Relaxed structures: GaAl2InO6

One point defect at a time was put into GaAl2InO6: Ga-on-In antisite; Ga-on-Al antisite (site 2 of 2). The perfect cell has 40 atoms. Its lattice was held, and the atoms relaxed.

A neutral Ga-on-In antisite in GaAl2InO6 (R3), 40-atom cell, relaxed in r2SCAN (VASP):
{"group": "R3", "cell": {"a": 10.051, "c": 13.415}, "sites": [["Al", "3a", 0, 0, 0.1475], ["Al", "3a", 0, 0, 0.3544], ["Al", "9b", 0.0008, 0.499, 0.148], ["Al", "9b", 0.0047, 0.5029, 0.3544], ["Ga", "3a", 0, 0, 0.6427], ["Ga", "3a", 0, 0, 0.85], ["Ga", "9b", 0.1684, 0.8304, 0.1861], ["In", "9b", 0.0001, 0.4994, 0.6379], ["O", "9b", 0.0009, 0.6632, 0.7549], ["O", "9b", 0.0011, 0.1587, 0.7508], ["O", "9b", 0.0149, 0.3675, 0.2476], ["O", "9b", 0.0168, 0.8308, 0.5861], ["O", "9b", 0.0179, 0.8676, 0.2488], ["O", "9b", 0.1615, 0.4944, 0.7529], ["O", "9b", 0.1689, 0.005, 0.4193], ["O", "9b", 0.1802, 0.7021, 0.5816]]}

A neutral Ga-on-Al antisite (site 2 of 2) in GaAl2InO6 (R3), 40-atom cell, relaxed in r2SCAN (VASP):
{"group": "R3", "cell": {"a": 10.051, "c": 13.415}, "sites": [["Al", "3a", 0, 0, 0.1482], ["Al", "9b", 0.0001, 0.4999, 0.355], ["Al", "9b", 0.1675, 0.8319, 0.4828], ["Ga", "3a", 0, 0, 0.3585], ["Ga", "3a", 0, 0, 0.8508], ["Ga", "9b", 0.1662, 0.3336, 0.1841], ["In", "3a", 0, 0, 0.6374], ["In", "9b", 0.001, 0.5007, 0.6366], ["O", "9b", 0.0014, 0.1714, 0.0865], ["O", "9b", 0.0018, 0.6707, 0.0862], ["O", "9b", 0.0043, 0.1647, 0.7543], ["O", "9b", 0.0153, 0.8652, 0.2465], ["O", "9b", 0.0165, 0.368, 0.2502], ["O", "9b", 0.0183, 0.8173, 0.582], ["O", "9b", 0.1637, 0.4916, 0.0884], ["O", "9b", 0.1838, 0.7018, 0.5826]]}

A neutral Ga-on-Al antisite (site 2 of 2) in GaAl2InO6 (R3), 40-atom cell, relaxed in PBEsol (VASP):
{"group": "R3", "cell": {"a": 10.07, "c": 13.425}, "sites": [["Al", "3a", 0, 0, 0.1479], ["Al", "9b", 0.0001, 0.4999, 0.3552], ["Al", "9b", 0.1674, 0.8319, 0.4823], ["Ga", "3a", 0, 0, 0.3593], ["Ga", "3a", 0, 0, 0.8513], ["Ga", "9b", 0.1663, 0.3335, 0.1846], ["In", "3a", 0, 0, 0.6375], ["In", "9b", 0.0009, 0.5007, 0.6367], ["O", "9b", 0.0019, 0.1719, 0.0864], ["O", "9b", 0.0022, 0.6711, 0.0862], ["O", "9b", 0.0042, 0.1642, 0.7542], ["O", "9b", 0.0151, 0.8652, 0.2465], ["O", "9b", 0.0164, 0.368, 0.25], ["O", "9b", 0.0183, 0.8175, 0.5819], ["O", "9b", 0.1639, 0.4913, 0.0881], ["O", "9b", 0.1837, 0.7017, 0.5826]]}
